Crystal record: CaGa2SiP2N2 (Fmm2)

CaGa2SiP2N2 was modelled from CaGa2SiN4 (I-42m) by replacing 50% of the N by P in an ordered pattern.

How was it computed?
Structure relaxed by r2SCAN in our DFT code. Also run on that structure: the hybrid HSE06 (our DFT code). Relaxed separately: PBEsol (our DFT code).

Computing times, on virtual CPUs of a shared AMD EPYC server
Method | k-points | One run
r2SCAN (our DFT code) | 7×7×7 | 73 s on 1 CPU
PBEsol (our DFT code) | 7×7×7 | 46 s on 1 CPU
OFR2 (VASP) | 7×7×7 | not given
HSE06 (our DFT code) | 4×4×4 | 73 s on 1 CPU
HISS+SOC (our DFT code) | 4×4×4 | 6.2 min on 2 CPUs
One run is the wall time to compute the 8-atom cell from scratch, at fixed geometry with those k-points, plus any analysis of its bands, orbitals and charges, which differs between methods.

The formation energy's elemental references include orthorhombic P.

Where are the atoms?
{"space_group": "Fmm2 (No. 42)", "abc_angstrom": [7.163, 7.717, 9.312], "angles": [90, 90, 90], "sites": [["N", "8c", 0, 0.1979, 0.3841], ["P", "8d", 0.2657, 0, 0.1376], ["Si", "4a", 0, 0, 0.4769], ["Ca", "4a", 0, 0, 0.9314], ["Ga", "8b", 0.25, 0.25, 0.2742]]}

What is known of its stability?
At 0 K, PBEsol finds no imaginary vibration at the zone centre.

What does the calculation predict?
Property | Method and value
Band gap (eV) | r2SCAN gives 0.00, HSE06 gives 0.44, PBEsol gives 0.00
Formation energy (eV/atom) | r2SCAN gives −0.584, PBEsol gives −0.518
Volume per atom (Å³) | r2SCAN gives 16.09, PBEsol gives 15.89
Bulk modulus (GPa) | PBEsol gives 102
Shear modulus (GPa) | PBEsol gives 52
Debye temperature from elasticity (K) | PBEsol gives 483

It has no band gap in r2SCAN. The machine-learned potential SevenNet-0 disagrees on the shear modulus, giving 27 GPa. The hybrid HISS+SOC in our DFT code disagrees on the band gap, giving 0.83 eV. r2SCAN+D4 in our DFT code has no result, as its dispersion term jumps near this geometry.